Relaxed structures: Ba3Nb4O12

One point defect at a time was put into Ba3Nb4O12: Ba vacancy; H interstitial. The perfect cell has 38 atoms. Its lattice was held, and the atoms relaxed.

Ba3Nb4O12 (Im-3m), relaxed in r2SCAN:
{"group": "Im-3m", "cell": {"a": 8.104}, "sites": [["Ba", "6b", 0, 0, 0.5], ["Nb", "8c", 0.25, 0.25, 0.25], ["O", "24h", 0, 0.2541, 0.2541]]}

Ba3Nb4O12 (Im-3m), relaxed in PBEsol:
{"group": "Im-3m", "cell": {"a": 8.062}, "sites": [["Ba", "6b", 0, 0, 0.5], ["Nb", "8c", 0.25, 0.25, 0.25], ["O", "24h", 0, 0.2541, 0.2541]]}

A neutral Ba vacancy in Ba3Nb4O12 (Im-3m), 38-atom cell, relaxed in r2SCAN:
{"group": "P4/mmm", "cell": {"a": 8.104, "c": 8.104}, "sites": [["Ba", "1c", 0.5, 0.5, 0], ["Ba", "2e", 0, 0.5, 0.5], ["Ba", "2f", 0, 0.5, 0], ["Nb", "8r", 0.2463, 0.2463, 0.2531], ["O", "4j", 0.2536, 0.2536, 0], ["O", "4k", 0.2487, 0.2487, 0.5], ["O", "8s", 0, 0.2582, 0.2505], ["O", "8t", 0.2451, 0.5, 0.2464]]}

A neutral Ba vacancy in Ba3Nb4O12 (Im-3m), 38-atom cell, relaxed in PBEsol:
{"group": "P4/mmm", "cell": {"a": 8.062, "c": 8.062}, "sites": [["Ba", "1c", 0.5, 0.5, 0], ["Ba", "2e", 0, 0.5, 0.5], ["Ba", "2f", 0, 0.5, 0], ["Nb", "8r", 0.2467, 0.2467, 0.2529], ["O", "4j", 0.2538, 0.2538, 0], ["O", "4k", 0.2491, 0.2491, 0.5], ["O", "8s", 0, 0.2588, 0.2503], ["O", "8t", 0.2455, 0.5, 0.2461]]}

A neutral H interstitial in Ba3Nb4O12 (Im-3m), 38-atom cell, relaxed in r2SCAN:
{"group": "Amm2", "cell": {"a": 8.104, "b": 11.461, "c": 11.461}, "sites": [["Ba", "2a", 0, 0, 0.5055], ["Ba", "2b", 0.5, 0, 0.0013], ["Ba", "4d", 0, 0.2463, 0.7548], ["Ba", "4e", 0.5, 0.2459, 0.7525], ["H", "2a", 0, 0, 0.1444], ["Nb", "4c", 0.2501, 0, 0.7529], ["Nb", "4c", 0.2626, 0, 0.2555], ["Nb", "8f", 0.25, 0.2494, 0.0037], ["O", "2a", 0, 0, 0.2293], ["O", "2a", 0, 0, 0.7483], ["O", "2b", 0.5, 0, 0.2597], ["O", "2b", 0.5, 0, 0.7573], ["O", "4d", 0, 0.2492, 0.506], ["O", "4e", 0.5, 0.2486, 0.0003], ["O", "8f", 0.2384, 0.1257, 0.3755], ["O", "8f", 0.2459, 0.1272, 0.6301], ["O", "8f", 0.2533, 0.127, 0.8762], ["O", "8f", 0.2612, 0.126, 0.1304]]}

A neutral H interstitial in Ba3Nb4O12 (Im-3m), 38-atom cell, relaxed in PBEsol:
{"group": "Amm2", "cell": {"a": 8.062, "b": 11.401, "c": 11.401}, "sites": [["Ba", "2a", 0, 0, 0.5062], ["Ba", "2b", 0.5, 0, 0.0014], ["Ba", "4d", 0, 0.2459, 0.755], ["Ba", "4e", 0.5, 0.2459, 0.7524], ["H", "2a", 0, 0, 0.142], ["Nb", "4c", 0.2501, 0, 0.7531], ["Nb", "4c", 0.2619, 0, 0.2553], ["Nb", "8f", 0.25, 0.2496, 0.0037], ["O", "2a", 0, 0, 0.2284], ["O", "2a", 0, 0, 0.7485], ["O", "2b", 0.5, 0, 0.2606], ["O", "2b", 0.5, 0, 0.7574], ["O", "4d", 0, 0.2496, 0.5064], ["O", "4e", 0.5, 0.249, 0], ["O", "8f", 0.2374, 0.1257, 0.3757], ["O", "8f", 0.246, 0.1272, 0.6302], ["O", "8f", 0.2533, 0.127, 0.8763], ["O", "8f", 0.2617, 0.1259, 0.1304]]}
